Relaxed structures: V3CrMn

Films of V3CrMn with (001) faces were cut to different thicknesses. Each has the bulk's composition, and bare surfaces. Indices refer to the conventional cell of the ordered crystal (Cmcm). On the tetragonal axes of the simpler crystal in which Cr and Mn aren't told apart, (001) is of the type {110}. The in-plane lattice was held at the bulk's, and all atoms relaxed.

V3CrMn (Cmcm), relaxed in PBEsol:
{"group": "Cmcm", "cell": {"a": 4.058, "b": 14.434, "c": 4.057}, "sites": [["Cr", "4c", 0, 0.3496, 0.25], ["Mn", "4c", 0, 0.1502, 0.25], ["V", "4c", 0, 0.0544, 0.75], ["V", "4c", 0, 0.2503, 0.75], ["V", "4c", 0, 0.4459, 0.75]]}

V3CrMn (Cmcm), relaxed in r2SCAN+rVV10:
{"group": "Cmcm", "cell": {"a": 4.072, "b": 14.512, "c": 4.072}, "sites": [["Cr", "4c", 0, 0.3495, 0.25], ["Mn", "4c", 0, 0.1502, 0.25], ["V", "4c", 0, 0.0551, 0.75], ["V", "4c", 0, 0.2503, 0.75], ["V", "4c", 0, 0.4453, 0.75]]}

The (001) surface of V3CrMn (Cmcm), 4.0 Å film, relaxed in r2SCAN:
10
Lattice="4.0822 0 0 -2.0411 7.2741 0 0 0 15.024" pbc="T T F"
V 2.037 0.871 6.576
V 2.037 3.589 6.585
Cr -0.004 5.085 6.588
V 2.037 6.449 6.586
Mn -0.004 2.177 6.675
Mn 2.037 5.097 8.349
V -0.004 0.825 8.438
Cr 2.037 2.189 8.436
V -0.004 3.685 8.439
V -0.004 6.403 8.448

The (001) surface of V3CrMn (Cmcm), 4.0 Å film, relaxed in PBEsol:
10
Lattice="4.0589 0 0 -2.0294 7.2171 0 0 0 15.024" pbc="T T F"
V 2.026 0.835 6.585
V 2.026 3.563 6.584
Cr -0.004 5.051 6.594
V 2.026 6.419 6.559
Mn -0.004 2.155 6.687
Mn 2.025 5.062 8.337
Cr 2.025 2.166 8.43
V -0.004 3.654 8.44
V -0.004 6.382 8.439
V -0.004 0.798 8.465

The (001) surface of V3CrMn (Cmcm), 4.0 Å film, relaxed in r2SCAN+rVV10:
10
Lattice="4.0724 0 0 -2.0362 7.2563 0 0 0 15.024" pbc="T T F"
V 2.032 0.864 6.572
V 2.032 3.583 6.58
Cr -0.004 5.075 6.583
V 2.032 6.437 6.576
Mn -0.004 2.172 6.676
Mn 2.032 5.084 8.348
V -0.004 0.819 8.448
Cr 2.032 2.181 8.441
V -0.004 3.673 8.445
V -0.004 6.392 8.452

The (001) surface of V3CrMn (Cmcm), 6.1 Å film, relaxed in r2SCAN:
15
Lattice="4.0822 0 0 -2.0411 7.2741 0 0 0 17.048" pbc="T T F"
V 2.036 0.852 6.493
V 2.036 3.604 6.534
Cr -0.005 5.099 6.542
V 2.036 6.432 6.523
Mn -0.005 2.18 6.621
V -0.005 0.781 8.524
Cr 2.036 2.179 8.524
V -0.005 3.658 8.524
Mn 2.036 5.098 8.524
V -0.005 6.494 8.524
Mn -0.005 2.18 10.427
V 2.036 3.604 10.514
Cr -0.005 5.099 10.506
V 2.036 6.432 10.525
V 2.036 0.852 10.555

The (001) surface of V3CrMn (Cmcm), 6.1 Å film, relaxed in PBEsol:
15
Lattice="4.0589 0 0 -2.0294 7.2171 0 0 0 17.048" pbc="T T F"
V 2.025 0.832 6.506
V 2.024 3.578 6.542
V 2.025 6.393 6.525
Mn -0.005 2.163 6.633
Cr -0.005 5.062 6.561
V -0.005 0.763 8.524
Cr 2.024 2.158 8.524
V -0.005 3.629 8.524
Mn 2.024 5.056 8.524
V -0.005 6.453 8.524
Mn -0.005 2.163 10.415
V 2.024 0.832 10.542
V 2.025 3.578 10.506
Cr -0.005 5.062 10.487
V 2.024 6.393 10.523

The (001) surface of V3CrMn (Cmcm), 6.1 Å film, relaxed in r2SCAN+rVV10:
15
Lattice="4.0724 0 0 -2.0362 7.2563 0 0 0 17.048" pbc="T T F"
V 2.031 0.847 6.493
V 2.031 3.597 6.533
Cr -0.005 5.086 6.542
V 2.031 6.419 6.522
Mn -0.005 2.174 6.621
V -0.005 0.778 8.524
Cr 2.031 2.173 8.524
V -0.005 3.648 8.524
Mn 2.031 5.085 8.524
V -0.005 6.479 8.524
Mn -0.005 2.174 10.427
V 2.031 3.597 10.515
Cr -0.005 5.086 10.506
V 2.031 6.419 10.526
V 2.031 0.847 10.555

The (001) surface of V3CrMn (Cmcm), 8.1 Å film, relaxed in r2SCAN:
20
Lattice="4.0822 0 0 -2.0411 7.2741 0 0 0 19.072" pbc="T T F"
V 2.035 0.843 6.509
Cr -0.006 5.085 6.537
V 2.035 6.446 6.539
Mn -0.006 2.18 6.621
V 2.035 3.62 6.562
V -0.006 0.786 8.503
Cr 2.035 2.187 8.518
V -0.006 3.648 8.513
Mn 2.035 5.09 8.501
V -0.006 6.493 8.499
V 2.035 0.781 10.573
Mn -0.006 2.184 10.571
V 2.035 3.626 10.559
Cr -0.006 5.087 10.554
V 2.035 6.488 10.569
V -0.006 0.828 12.533
Cr 2.035 2.189 12.535
V -0.006 3.654 12.51
Mn 2.035 5.094 12.451
V -0.006 6.432 12.563

The (001) surface of V3CrMn (Cmcm), 8.1 Å film, relaxed in PBEsol:
20
Lattice="4.0589 0 0 -2.0294 7.2171 0 0 0 19.072" pbc="T T F"
V 2.023 0.818 6.525
V 2.023 6.406 6.543
Mn -0.006 2.162 6.642
V 2.023 3.589 6.572
Cr -0.006 5.045 6.567
V -0.006 0.769 8.51
Cr 2.024 2.167 8.525
V -0.006 3.619 8.521
Mn 2.024 5.05 8.507
V -0.006 6.45 8.505
Cr -0.006 5.05 10.547
V 2.024 0.767 10.567
Mn -0.006 2.167 10.565
V 2.024 3.598 10.551
V 2.024 6.448 10.562
Mn 2.024 5.055 12.43
V -0.006 0.811 12.529
Cr 2.024 2.172 12.505
V -0.006 3.628 12.5
V -0.006 6.399 12.547

The (001) surface of V3CrMn (Cmcm), 8.1 Å film, relaxed in r2SCAN+rVV10:
20
Lattice="4.0724 0 0 -2.0362 7.2563 0 0 0 19.072" pbc="T T F"
V 2.03 0.838 6.508
Cr -0.006 5.073 6.538
V 2.03 6.432 6.537
Mn -0.006 2.175 6.623
V 2.03 3.61 6.561
V -0.006 0.783 8.506
Cr 2.03 2.181 8.521
V -0.006 3.638 8.516
Mn 2.03 5.078 8.502
V -0.006 6.478 8.501
V 2.03 0.779 10.571
Mn -0.006 2.179 10.57
V 2.03 3.618 10.556
Cr -0.006 5.075 10.551
V 2.03 6.473 10.566
Mn 2.03 5.081 12.449
V -0.006 0.824 12.535
Cr 2.03 2.183 12.534
V -0.006 3.646 12.511
V -0.006 6.418 12.564
